Relaxed structures: Ta2O2F3

In Ta2O2F3, one Ta atom in 8 was replaced by Nb or Sb. All runs used one cell of 28 atoms, in which the atoms and the lattice relaxed.

Nb substituting for Ta in Ta2O2F3 (C2/c), 1 in 8, relaxed in PBE:
28
Lattice="-2.6647 2.271 -6.1603 2.5855 -3.4907 -6.1616 -5.2417 -5.7563 -0.0441" pbc="T T T"
F -2.408 -4.743 -11.075
Ta -4.001 -5.899 -10.367
Ta -1.34 -3.033 -10.378
O -5.099 -4.211 -9.897
O -0.273 -1.341 -9.861
O -2.881 -6.25 -8.64
O -2.467 -3.362 -8.648
O -2.862 -0.482 -8.592
Ta -3.977 -4.562 -8.175
Ta -1.405 -1.668 -8.132
F -5.559 -5.734 -7.467
F -5.066 -2.86 -7.483
F 0.185 -2.857 -7.488
F -2.038 -7.803 -6.17
F -3.273 -4.92 -6.206
F -2.06 -2.032 -6.192
F -3.285 0.835 -6.189
F -0.259 -4.169 -4.875
F -5.509 -4.117 -4.895
F 0.281 -1.213 -4.912
Ta -3.918 -5.298 -4.228
Nb -1.329 -2.403 -4.188
O -2.876 -3.615 -3.689
O -2.459 -0.706 -3.703
O -5.046 -5.637 -2.523
Ta -3.986 -3.951 -1.999
Ta -1.331 -1.101 -2.026
F -2.915 -2.259 -1.286

Sb substituting for Ta in Ta2O2F3 (C2/c), 1 in 8, relaxed in PBE:
28
Lattice="-2.5523 2.2449 -6.1559 2.5833 -3.6813 -6.2911 -5.1384 -5.9305 -0.0832" pbc="T T T"
Ta -1.386 -3.125 -10.558
Ta -3.8 -6.179 -10.481
O -0.21 -1.438 -9.956
O -4.955 -4.527 -9.947
O -2.725 -6.546 -8.718
O -2.387 -3.539 -8.715
Ta -3.806 -4.84 -8.271
O -2.709 -0.441 -8.3
Ta -1.373 -1.795 -8.245
F -5.331 -6.088 -7.612
F 0.231 -3.009 -7.588
F -4.909 -3.16 -7.521
F -1.852 -8.033 -6.313
F -3.152 -5.094 -6.258
F -1.952 -2.297 -6.327
F -3.357 1.077 -6.226
F -0.608 -5.35 -5.264
F 0.444 -1.113 -5.175
F -5.38 -4.264 -4.901
F -4.639 -1.576 -4.772
Ta -3.801 -5.489 -4.323
Sb -0.902 -2.833 -4.35
O -2.702 -3.921 -3.706
O -2.515 -0.427 -3.568
O -4.965 -5.746 -2.492
Ta -1.311 -1.015 -2.133
Ta -3.828 -4.097 -2.046
F -2.761 -2.346 -1.521
